Relaxed structures: ZnHgBr4

Biaxial strain was applied to a sheet of ZnHgBr4 in its plane. Positive strain is tensile. Only the atoms relaxed in the strained cells.

A sheet of ZnHgBr4, relaxed in PBE+D4 (VASP):
6
Lattice="6.8169 0 0 0 3.8903 0 0 0 16.0977" pbc="T T F"
Br 2.093 0 6.467
Br 5.778 1.945 6.536
Zn 0 0 8.049
Hg 3.408 1.945 8.049
Br 4.724 0 9.631
Br 1.039 1.945 9.561

A sheet of ZnHgBr4, relaxed in SCAN (VASP):
6
Lattice="6.7909 0 0 0 3.8919 0 0 0 16.0977" pbc="T T F"
Br 2.075 0 6.488
Br 5.742 1.946 6.552
Zn 0 0 8.049
Hg 3.395 1.946 8.049
Br 1.049 1.946 9.545
Br 4.716 0 9.61

A sheet of ZnHgBr4, relaxed in PBE (CP2K):
6
Lattice="6.9371 0 0 0 3.9702 0 0 0 16.0977" pbc="T T F"
Br 2.129 0 6.479
Br 5.88 1.985 6.538
Zn 0 0 8.049
Hg 3.469 1.985 8.049
Br 4.808 0 9.619
Br 1.057 1.985 9.56

A sheet of ZnHgBr4, +1.2% biaxial strain in its plane, relaxed in PBEsol (GPAW):
6
Lattice="6.8544 0 0 0 3.9027 0 0 0 16.0977" pbc="T T F"
Br 2.111 0 6.525
Br 5.824 1.951 6.576
Zn 0 0 8.049
Hg 3.427 1.951 8.049
Br 1.03 1.951 9.522
Br 4.743 0 9.572

A sheet of ZnHgBr4, +1.2% biaxial strain in its plane, relaxed in PBE+D4 (VASP):
6
Lattice="6.8972 0 0 0 3.9383 0 0 0 16.0977" pbc="T T F"
Br 2.117 0 6.494
Br 5.848 1.969 6.551
Zn 0 0 8.049
Hg 3.449 1.969 8.049
Br 1.049 1.969 9.546
Br 4.78 0 9.604

A sheet of ZnHgBr4, +1.2% biaxial strain in its plane, relaxed in SCAN (VASP):
6
Lattice="6.8622 0 0 0 3.9501 0 0 0 16.0977" pbc="T T F"
Br 2.075 0 6.514
Br 5.787 1.975 6.569
Zn 0 0 8.049
Hg 3.431 1.975 8.049
Br 1.075 1.975 9.529
Br 4.787 0 9.583

A sheet of ZnHgBr4, +1.2% biaxial strain in its plane, relaxed in PBE (CP2K):
6
Lattice="7.0169 0 0 0 4.0196 0 0 0 16.0977" pbc="T T F"
Br 2.15 0 6.505
Br 5.946 2.01 6.553
Zn 0 0 8.049
Hg 3.508 2.01 8.049
Br 1.071 2.01 9.545
Br 4.867 0 9.593

A sheet of ZnHgBr4, +2.4% biaxial strain in its plane, relaxed in PBEsol (GPAW):
6
Lattice="6.9357 0 0 0 3.949 0 0 0 16.0977" pbc="T T F"
Br 2.139 0 6.553
Br 5.898 1.975 6.591
Zn 0 0 8.049
Hg 3.468 1.975 8.049
Br 4.796 0 9.544
Br 1.038 1.975 9.507

A sheet of ZnHgBr4, +2.4% biaxial strain in its plane, relaxed in PBE+D4 (VASP):
6
Lattice="6.979 0 0 0 3.985 0 0 0 16.0977" pbc="T T F"
Br 2.145 0 6.521
Br 5.922 1.992 6.566
Zn 0 0 8.049
Hg 3.489 1.992 8.049
Br 1.057 1.992 9.531
Br 4.834 0 9.577

A sheet of ZnHgBr4, +2.4% biaxial strain in its plane, relaxed in SCAN (VASP):
6
Lattice="6.9436 0 0 0 3.9969 0 0 0 16.0977" pbc="T T F"
Br 2.091 0 6.539
Br 5.85 1.998 6.583
Zn 0 0 8.049
Hg 3.472 1.998 8.049
Br 1.093 1.998 9.515
Br 4.852 0 9.559

A sheet of ZnHgBr4, +2.4% biaxial strain in its plane, relaxed in PBE (CP2K):
6
Lattice="7.1001 0 0 0 4.0672 0 0 0 16.0977" pbc="T T F"
Br 2.175 0 6.531
Br 6.018 2.034 6.568
Zn 0 0 8.049
Hg 3.55 2.034 8.049
Br 1.082 2.034 9.53
Br 4.925 0 9.567

A sheet of ZnHgBr4, +3.6% biaxial strain in its plane, relaxed in PBEsol (GPAW):
6
Lattice="7.017 0 0 0 3.9953 0 0 0 16.0977" pbc="T T F"
Br 2.166 0 6.581
Br 5.969 1.998 6.606
Zn 0 0 8.049
Hg 3.508 1.998 8.049
Br 4.851 0 9.517
Br 1.048 1.998 9.492

A sheet of ZnHgBr4, +3.6% biaxial strain in its plane, relaxed in PBE+D4 (VASP):
6
Lattice="7.0607 0 0 0 4.0317 0 0 0 16.0977" pbc="T T F"
Br 2.172 0 6.547
Br 5.995 2.016 6.581
Zn 0 0 8.049
Hg 3.53 2.016 8.049
Br 1.065 2.016 9.517
Br 4.888 0 9.55

A sheet of ZnHgBr4, +3.6% biaxial strain in its plane, relaxed in SCAN (VASP):
6
Lattice="7.025 0 0 0 4.0438 0 0 0 16.0977" pbc="T T F"
Br 2.128 0 6.568
Br 5.932 2.022 6.597
Zn 0 0 8.049
Hg 3.512 2.022 8.049
Br 4.897 0 9.53
Br 1.093 2.022 9.501

A sheet of ZnHgBr4, +3.6% biaxial strain in its plane, relaxed in PBE (CP2K):
6
Lattice="7.1833 0 0 0 4.1149 0 0 0 16.0977" pbc="T T F"
Br 2.201 0 6.556
Br 6.09 2.057 6.582
Zn 0 0 8.049
Hg 3.592 2.057 8.049
Br 4.983 0 9.541
Br 1.093 2.057 9.515
